Trigonal BaLaZn2Sn2 from first principles

BaLaZn2Sn2 was derived from BaSrZn2Sn2 (P-3m1) by replacing Sr by La.

We optimised the atoms and lattice with plane-wave PBEsol, keeping the symmetry. For comparison we relaxed it with the hybrid HSE06.

Computing times, on virtual CPUs of a shared AMD EPYC server
Method | k-points | One run
PBEsol | 9×9×4 | 25 s on 1 CPU
r2SCAN | 9×9×4 | 44 s on 1 CPU
HSE06 | 7×7×3 | 70 s on 2 CPUs
One run is the wall time to compute the 6-atom cell from scratch, at fixed geometry with those k-points, plus any analysis of its bands, orbitals and charges, which differs between methods.

The plasma energy is the unscreened one, from the bands' slopes on the Fermi surface, which was sampled on a fine grid of its own, and not on the k-mesh. It is not the plasmon's energy, which is shifted by transitions between bands. Among metals that have been measured, Drude fits to optical data mostly come within 10% of such values for simple and noble metals. They are up to about 40% lower for transition metals and their compounds, and lower still for strongly correlated ones. The mean over directions is a root mean square, and can be far from the value in any one direction: here the values in the basal plane and along c differ by a factor of up to 3.6. The resistivity is only the part that phonons cause in a perfect, ordered crystal, by the Boltzmann equation with harmonic phonons and no thermal expansion. In tests, half of 74 compounds measured 1.1 to 2 times r2SCAN's value, or 1.2 to 2.1 times PBEsol's, in part from their defects. A quarter measured more, carbides often several times as much, and a few about a third less than was computed. The mean over directions is the inverse of the mean conductivity, and is near a polycrystal's value. HSE06 tends to make a metal's bands too wide and its moments too large, so a GGA is often nearer to measurement.

Trigonal, P-3m1 (No. 164), with a = 4.568 Å, c = 9.245 Å
Zn 2d (1/3, 2/3, 0.300)
La 1b (0, 0, 1/2)
Sn 2d (2/3, 1/3, 0.265)
Ba 1a (0, 0, 0)

Property | PBEsol | HSE06
Formation energy (eV/atom) | −0.609 | −0.669
Volume per atom (Å³) | 27.85 | 29.09
Resistivity from phonons at 300 K (mean over directions), in μΩ cm | 96.7 | n/a
Drude plasma energy (mean over directions), in eV | 2.32 | n/a

It has no band gap in PBEsol. It has none in HSE06 either.

At 0 K, PBEsol finds no imaginary vibration in a supercell of 108 atoms.